Relaxed structures: LaPdCuZn

In LaPdCuZn, every Cu atom was replaced by Ni or Au. Each began in the structure of LaPdCuZn, and the atoms and the lattice relaxed within its symmetry.

LaPdCuZn (R3m), relaxed in LDA (VASP):
{"group": "R3m", "cell": {"a": 4.278, "c": 14.249}, "sites": [["Cu", "3a", 0, 0, 0.203], ["La", "3a", 0, 0, 0.9998], ["Pd", "3a", 0, 0, 0.7923], ["Zn", "3a", 0, 0, 0.5025]]}

LaPdCuZn (R3m), relaxed in MS1 (VASP):
{"group": "R3m", "cell": {"a": 4.351, "c": 14.539}, "sites": [["Cu", "3a", 0, 0, 0.2009], ["La", "3a", 0, 0, 0.0007], ["Pd", "3a", 0, 0, 0.796], ["Zn", "3a", 0, 0, 0.5]]}

LaPdNiZn (R3m), relaxed in PBEsol (our DFT code):
{"group": "R3m", "cell": {"a": 4.258, "c": 14.286}, "sites": [["La", "3a", 0, 0, 0.0013], ["Ni", "3a", 0, 0, 0.8007], ["Pd", "3a", 0, 0, 0.2075], ["Zn", "3a", 0, 0, 0.4929]]}

LaPdNiZn (R3m), relaxed in LDA (VASP):
{"group": "R3m", "cell": {"a": 4.213, "c": 14.164}, "sites": [["La", "3a", 0, 0, 0.9986], ["Ni", "3a", 0, 0, 0.1996], ["Pd", "3a", 0, 0, 0.792], ["Zn", "3a", 0, 0, 0.5074]]}

LaPdNiZn (R3m), relaxed in MS1 (VASP):
{"group": "R3m", "cell": {"a": 4.285, "c": 14.456}, "sites": [["La", "3a", 0, 0, 0.001], ["Ni", "3a", 0, 0, 0.803], ["Pd", "3a", 0, 0, 0.2045], ["Zn", "3a", 0, 0, 0.494]]}

LaPdNiZn (R3m), relaxed in HSE06 (our DFT code):
{"group": "R3m", "cell": {"a": 4.324, "c": 14.424}, "sites": [["La", "3a", 0, 0, 0.9986], ["Ni", "3a", 0, 0, 0.2002], ["Pd", "3a", 0, 0, 0.7926], ["Zn", "3a", 0, 0, 0.5062]]}

LaPdAuZn (R3m), relaxed in PBEsol (our DFT code):
{"group": "R3m", "cell": {"a": 4.44, "c": 14.562}, "sites": [["Au", "3a", 0, 0, 0.2136], ["La", "3a", 0, 0, 0.0019], ["Pd", "3a", 0, 0, 0.7899], ["Zn", "3a", 0, 0, 0.4922]]}

LaPdAuZn (R3m), relaxed in LDA (VASP):
{"group": "R3m", "cell": {"a": 4.395, "c": 14.47}, "sites": [["Au", "3a", 0, 0, 0.2138], ["La", "3a", 0, 0, 0.002], ["Pd", "3a", 0, 0, 0.7896], ["Zn", "3a", 0, 0, 0.4922]]}

LaPdAuZn (R3m), relaxed in MS1 (VASP):
{"group": "R3m", "cell": {"a": 4.446, "c": 14.839}, "sites": [["Au", "3a", 0, 0, 0.2113], ["La", "3a", 0, 0, 0.0016], ["Pd", "3a", 0, 0, 0.7923], ["Zn", "3a", 0, 0, 0.4924]]}

LaPdAuZn (R3m), relaxed in HSE06 (our DFT code):
{"group": "R3m", "cell": {"a": 4.528, "c": 14.614}, "sites": [["Au", "3a", 0, 0, 0.7872], ["La", "3a", 0, 0, 0.9985], ["Pd", "3a", 0, 0, 0.2094], ["Zn", "3a", 0, 0, 0.5073]]}

LaPdAuZn (R3m), held on the lattice of LaPdCuZn, relaxed in r2SCAN (our DFT code):
{"group": "R3m", "cell": {"a": 4.359, "c": 14.615}, "sites": [["Au", "3a", 0, 0, 0.7848], ["La", "3a", 0, 0, 0.9977], ["Pd", "3a", 0, 0, 0.2127], ["Zn", "3a", 0, 0, 0.5073]]}

LaPdAuZn (R3m), held on the lattice of LaPdCuZn, relaxed in PBEsol (our DFT code):
{"group": "R3m", "cell": {"a": 4.326, "c": 14.359}, "sites": [["Au", "3a", 0, 0, 0.7844], ["La", "3a", 0, 0, 0.9978], ["Pd", "3a", 0, 0, 0.2136], ["Zn", "3a", 0, 0, 0.5067]]}

LaPdAuZn (R3m), held on the lattice of LaPdCuZn, relaxed in LDA (VASP):
{"group": "R3m", "cell": {"a": 4.278, "c": 14.248}, "sites": [["Au", "3a", 0, 0, 0.784], ["La", "3a", 0, 0, 0.9976], ["Pd", "3a", 0, 0, 0.2142], ["Zn", "3a", 0, 0, 0.5066]]}

LaPdAuZn (R3m), held on the lattice of LaPdCuZn, relaxed in MS1 (VASP):
{"group": "R3m", "cell": {"a": 4.351, "c": 14.541}, "sites": [["Au", "3a", 0, 0, 0.7865], ["La", "3a", 0, 0, 0.9981], ["Pd", "3a", 0, 0, 0.2109], ["Zn", "3a", 0, 0, 0.5069]]}

LaPdAuZn (R3m), held on the lattice of LaPdCuZn, relaxed in HSE06 (our DFT code):
{"group": "R3m", "cell": {"a": 4.431, "c": 14.441}, "sites": [["Au", "3a", 0, 0, 0.2144], ["La", "3a", 0, 0, 0.0018], ["Pd", "3a", 0, 0, 0.788], ["Zn", "3a", 0, 0, 0.4933]]}
